Relaxed structures: W3MoB8

One point defect at a time was put into W3MoB8: W vacancy (site 2 of 3); N interstitial. The perfect cell has 48 atoms. Its lattice was held, and the atoms relaxed.

A neutral W vacancy (site 2 of 3) in W3MoB8 (P3m1), 48-atom cell, relaxed in PBE (VASP):
{"group": "P3m1", "cell": {"a": 6.037, "c": 14.047}, "sites": [["B", "1a", 0, 0, 0.0212], ["B", "1a", 0, 0, 0.2493], ["B", "1a", 0, 0, 0.4826], ["B", "1b", "1/3", "2/3", 0.5257], ["B", "1b", "1/3", "2/3", 0.7518], ["B", "1b", "1/3", "2/3", 0.9776], ["B", "1c", "2/3", "1/3", 0.2505], ["B", "1c", "2/3", "1/3", 0.7499], ["B", "3d", 0, 0.5, 0.4797], ["B", "3d", 0.0001, 0.5, 0.0226], ["B", "3d", 0.1627, 0.3254, 0.7437], ["B", "3d", 0.1665, 0.333, 0.2506], ["B", "3d", 0.3291, 0.1645, 0.7465], ["B", "3d", 0.3331, 0.1665, 0.5219], ["B", "3d", 0.3337, 0.1668, 0.9762], ["B", "3d", 0.5002, 0.0005, 0.2517], ["Mo", "1b", "1/3", "2/3", 0.3662], ["Mo", "3d", 0.3296, 0.1648, 0.3657], ["W", "1a", 0, 0, 0.8606], ["W", "1b", "1/3", "2/3", 0.1364], ["W", "3d", 0.001, 0.5005, 0.6382], ["W", "3d", 0.3339, 0.1669, 0.1361], ["W", "3d", 0.5022, 0.0043, 0.8648]]}

A neutral N interstitial in W3MoB8 (P3m1), 48-atom cell, relaxed in PBE (VASP):
{"group": "P3m1", "cell": {"a": 6.037, "c": 14.047}, "sites": [["B", "1a", 0, 0, 0.5232], ["B", "1a", 0, 0, 0.7502], ["B", "1a", 0, 0, 0.9749], ["B", "1b", "1/3", "2/3", 0.2393], ["B", "1b", "1/3", "2/3", 0.7507], ["B", "1c", "2/3", "1/3", 0.0198], ["B", "1c", "2/3", "1/3", 0.2405], ["B", "1c", "2/3", "1/3", 0.5013], ["B", "3d", 0.0004, 0.5002, 0.9748], ["B", "3d", 0.001, 0.5005, 0.7511], ["B", "3d", 0.019, 0.5095, 0.5276], ["B", "3d", 0.1656, 0.3311, 0.4778], ["B", "3d", 0.1661, 0.3322, 0.0208], ["B", "3d", 0.1665, 0.3329, 0.2456], ["B", "3d", 0.3323, 0.1661, 0.7523], ["B", "3d", 0.3328, 0.1664, 0.2463], ["Mo", "1a", 0, 0, 0.3626], ["Mo", "3d", 0.0249, 0.5124, 0.3578], ["N", "1c", "2/3", "1/3", 0.4061], ["W", "1a", 0, 0, 0.1319], ["W", "1c", "2/3", "1/3", 0.6405], ["W", "1c", "2/3", "1/3", 0.8638], ["W", "3d", 0.1671, 0.3342, 0.6369], ["W", "3d", 0.1672, 0.3344, 0.8638], ["W", "3d", 0.501, 0.0019, 0.1315]]}
